Relaxed structures: Nb2WMo

One point defect at a time was put into Nb2WMo: Nb vacancy; W-on-Mo antisite; Nb-on-W antisite. The perfect cell has 32 atoms. Its lattice was held, and the atoms relaxed.

Nb2WMo (P4/mmm), relaxed in r2SCAN+SOC:
{"group": "P4/mmm", "cell": {"a": 3.222, "c": 6.449}, "sites": [["Mo", "1d", 0.5, 0.5, 0.5], ["Nb", "2g", 0, 0, 0.2512], ["W", "1c", 0.5, 0.5, 0]]}

A neutral Nb vacancy in Nb2WMo (P4/mmm), 32-atom cell, relaxed in r2SCAN:
{"group": "I4mm", "cell": {"a": 9.112, "c": 12.897}, "sites": [["Mo", "8d", 0, 0.2459, 0.2476], ["Mo", "8d", 0, 0.252, 0.7511], ["Nb", "2a", 0, 0, 0.3739], ["Nb", "2a", 0, 0, 0.6255], ["Nb", "2a", 0, 0, 0.8746], ["Nb", "4b", 0, 0.5, 0.1253], ["Nb", "4b", 0, 0.5, 0.3743], ["Nb", "8c", 0.2494, 0.2494, 0.1257], ["Nb", "8c", 0.2496, 0.2496, 0.3747], ["W", "8d", 0, 0.2448, 0.002], ["W", "8d", 0, 0.2518, 0.4994]]}

A neutral Nb vacancy in Nb2WMo (P4/mmm), 32-atom cell, relaxed in PBEsol:
{"group": "I4mm", "cell": {"a": 9.049, "c": 12.803}, "sites": [["Mo", "8d", 0, 0.2467, 0.248], ["Mo", "8d", 0, 0.2517, 0.7509], ["Nb", "2a", 0, 0, 0.3734], ["Nb", "2a", 0, 0, 0.6255], ["Nb", "2a", 0, 0, 0.8747], ["Nb", "4b", 0, 0.5, 0.1254], ["Nb", "4b", 0, 0.5, 0.3743], ["Nb", "8c", 0.2492, 0.2492, 0.1257], ["Nb", "8c", 0.2498, 0.2498, 0.3746], ["W", "8d", 0, 0.2456, 0.0018], ["W", "8d", 0, 0.2515, 0.4994]]}

A neutral Nb vacancy in Nb2WMo (P4/mmm), 32-atom cell, relaxed in r2SCAN+SOC:
{"group": "I4mm", "cell": {"a": 9.113, "c": 12.898}, "sites": [["Mo", "8d", 0, 0.2459, 0.2475], ["Mo", "8d", 0, 0.252, 0.7511], ["Nb", "2a", 0, 0, 0.3739], ["Nb", "2a", 0, 0, 0.6256], ["Nb", "2a", 0, 0, 0.8745], ["Nb", "4b", 0, 0.5, 0.1254], ["Nb", "4b", 0, 0.5, 0.3743], ["Nb", "8c", 0.2494, 0.2494, 0.1257], ["Nb", "8c", 0.2496, 0.2496, 0.3746], ["W", "8d", 0, 0.2448, 0.0019], ["W", "8d", 0, 0.2518, 0.4994]]}

A neutral W-on-Mo antisite in Nb2WMo (P4/mmm), 32-atom cell, relaxed in r2SCAN:
{"group": "I4/mmm", "cell": {"a": 9.112, "c": 12.897}, "sites": [["Mo", "2b", 0, 0, 0.5], ["Mo", "4c", 0, 0.5, 0], ["Mo", "8h", 0.2496, 0.2496, 0], ["Nb", "16n", 0, 0.2497, 0.3756], ["Nb", "16n", 0, 0.2505, 0.1247], ["W", "2a", 0, 0, 0], ["W", "4d", 0, 0.5, 0.25], ["W", "4e", 0, 0, 0.2494], ["W", "8f", 0.25, 0.25, 0.25]]}

A neutral W-on-Mo antisite in Nb2WMo (P4/mmm), 32-atom cell, relaxed in PBEsol:
{"group": "I4/mmm", "cell": {"a": 9.049, "c": 12.803}, "sites": [["Mo", "2b", 0, 0, 0.5], ["Mo", "4c", 0, 0.5, 0], ["Mo", "8h", 0.2497, 0.2497, 0], ["Nb", "16n", 0, 0.2498, 0.3756], ["Nb", "16n", 0, 0.2505, 0.1246], ["W", "2a", 0, 0, 0], ["W", "4d", 0, 0.5, 0.25], ["W", "4e", 0, 0, 0.2495], ["W", "8f", 0.25, 0.25, 0.25]]}

A neutral W-on-Mo antisite in Nb2WMo (P4/mmm), 32-atom cell, relaxed in r2SCAN+SOC:
{"group": "I4/mmm", "cell": {"a": 9.113, "c": 12.898}, "sites": [["Mo", "2b", 0, 0, 0.5], ["Mo", "4c", 0, 0.5, 0], ["Mo", "8h", 0.2495, 0.2495, 0], ["Nb", "16n", 0, 0.2497, 0.3757], ["Nb", "16n", 0, 0.2506, 0.1246], ["W", "2a", 0, 0, 0], ["W", "4d", 0, 0.5, 0.25], ["W", "4e", 0, 0, 0.2493], ["W", "8f", 0.25, 0.25, 0.25]]}

A neutral Nb-on-W antisite in Nb2WMo (P4/mmm), 32-atom cell, relaxed in r2SCAN:
{"group": "I4/mmm", "cell": {"a": 9.112, "c": 12.897}, "sites": [["Mo", "4d", 0, 0.5, 0.25], ["Mo", "4e", 0, 0, 0.2502], ["Mo", "8f", 0.25, 0.25, 0.25], ["Nb", "2a", 0, 0, 0], ["Nb", "16n", 0, 0.2495, 0.3747], ["Nb", "16n", 0, 0.2519, 0.1264], ["W", "2b", 0, 0, 0.5], ["W", "4c", 0, 0.5, 0], ["W", "8h", 0.2499, 0.2499, 0.5]]}

A neutral Nb-on-W antisite in Nb2WMo (P4/mmm), 32-atom cell, relaxed in PBEsol:
{"group": "I4/mmm", "cell": {"a": 9.049, "c": 12.803}, "sites": [["Mo", "4d", 0, 0.5, 0.25], ["Mo", "4e", 0, 0, 0.2503], ["Mo", "8f", 0.25, 0.25, 0.25], ["Nb", "2a", 0, 0, 0], ["Nb", "16n", 0, 0.2496, 0.3746], ["Nb", "16n", 0, 0.2516, 0.1263], ["W", "2b", 0, 0, 0.5], ["W", "4c", 0, 0.5, 0], ["W", "8h", 0.2498, 0.2498, 0.5]]}

A neutral Nb-on-W antisite in Nb2WMo (P4/mmm), 32-atom cell, relaxed in r2SCAN+SOC:
{"group": "I4/mmm", "cell": {"a": 9.113, "c": 12.898}, "sites": [["Mo", "4d", 0, 0.5, 0.25], ["Mo", "4e", 0, 0, 0.2503], ["Mo", "8f", 0.25, 0.25, 0.25], ["Nb", "2a", 0, 0, 0], ["Nb", "16n", 0, 0.2495, 0.3746], ["Nb", "16n", 0, 0.2519, 0.1265], ["W", "2b", 0, 0, 0.5], ["W", "4c", 0, 0.5, 0], ["W", "8h", 0.2498, 0.2498, 0.5]]}
